BaBi2Nb2O9 (I4/mmm)

The starting structure is a calculated one from the Open Quantum Materials Database.

Method
The geometry is from r2SCAN+D3(BJ) (VASP, 520 eV cutoff) under symmetry constraints. Single-point runs followed with the hybrid HSE06+D3(BJ) (VASP).

Computing times, on virtual CPUs of a shared Intel Xeon server
Method | k-points | One run
r2SCAN+D3(BJ) (VASP) | 6×6×6 | 2.8 min on 4 CPUs
r2SCAN (VASP) | 6×6×6 | 6.7 min on 2 CPUs
TASK (VASP) | 6×6×6 | 3.6 min on 2 CPUs
HSE06+D3(BJ) (VASP) | 3×3×3 | 7.3 min on 16 CPUs
DD-RSH-CAM (VASP) | 3×3×3 | 8.9 min on 16 CPUs
One run is the wall time to compute the 14-atom cell from scratch, at fixed geometry with those k-points, plus any analysis of its bands, orbitals and charges, which differs between methods. One run of DD-RSH-CAM (VASP) leaves out the run for its permittivity.

A machine-learned potential finds that this structure, once disturbed, distorts and gains at least 28 meV per atom. Spin-orbit coupling is left out of the properties listed below, though the crystal holds Bi. Optical values are for the mean permittivity over polarisations, from direct transitions, broadened by 0.1 eV or more, and lack excitons, local fields and phonons. They have a k-mesh of their own (8×8×8), which can leave them a few per cent off. For HSE06+D3(BJ) they come from the transitions of r2SCAN+D3(BJ), all moved by the difference between the direct gaps, which can jump by a few tenths of an eV where that gap changes its k-point or its bands. The onset of absorption is not the band gap. In tests on known crystals, it was typically 23% too low in PBEsol and 8% too low in r2SCAN, but 9% too high with the hybrid HSE06.

Structure
The crystal is tetragonal (I4/mmm). Its primitive cell in extended XYZ format, in Å:
14
Lattice="0 -3.9362 0 -3.9362 0 0 1.9681 -1.9681 -12.2387" pbc="T T T"
O -1.968 -1.968 0
O -1.968 -3.936 -6.119
O 0 -1.968 -6.119
O -1.968 -1.968 -4.054
O 0 -3.936 -8.184
O -1.968 -3.936 -10.22
O 0 -1.968 -2.019
O 0 -1.968 -10.22
O -1.968 -3.936 -2.019
Nb -1.968 -1.968 -2.199
Nb 0 -3.936 -10.04
Ba 0 0 0
Bi -1.968 -1.968 -7.322
Bi 0 -3.936 -4.917

Stability
At 0 K, the machine-learned potential MACE-MPA-0+D3(BJ) finds it unstable against strain.

Properties
Property | r2SCAN+D3(BJ) | HSE06+D3(BJ)
Band gap (eV) | 1.91 | 2.84
Formation energy (eV/atom) | −2.536 | n/a
Volume per atom (Å³) | 13.54 | n/a
Onset of strong absorption (10 per μm), in eV | 3.55 | 4.39

In r2SCAN+D3(BJ) the gap is indirect; the valence edge is mainly O p; the conduction edge is mainly Nb d. The hybrid DD-RSH-CAM in the program VASP disagrees on the band gap, giving 3.59 eV.

Experiment
The measured lattice constant a is 3.9406 Å at 300 K (quoted by Rerak et al., 2024; one of 2 reports), while r2SCAN+D3(BJ) gives 3.936 Å. The measured lattice constant c is 25.6378 Å at 300 K (quoted by Rerak et al., 2024; one of 2 reports), while r2SCAN+D3(BJ) gives 24.477 Å. The measured volume per atom is 14.22 Å³ at 300 K (quoted by Rerak et al., 2024; one of 2 reports), while r2SCAN+D3(BJ) gives 13.54 Å³. The measured band gap is 3.3 eV (Li et al., 2010), while HSE06+D3(BJ) gives 2.84 eV.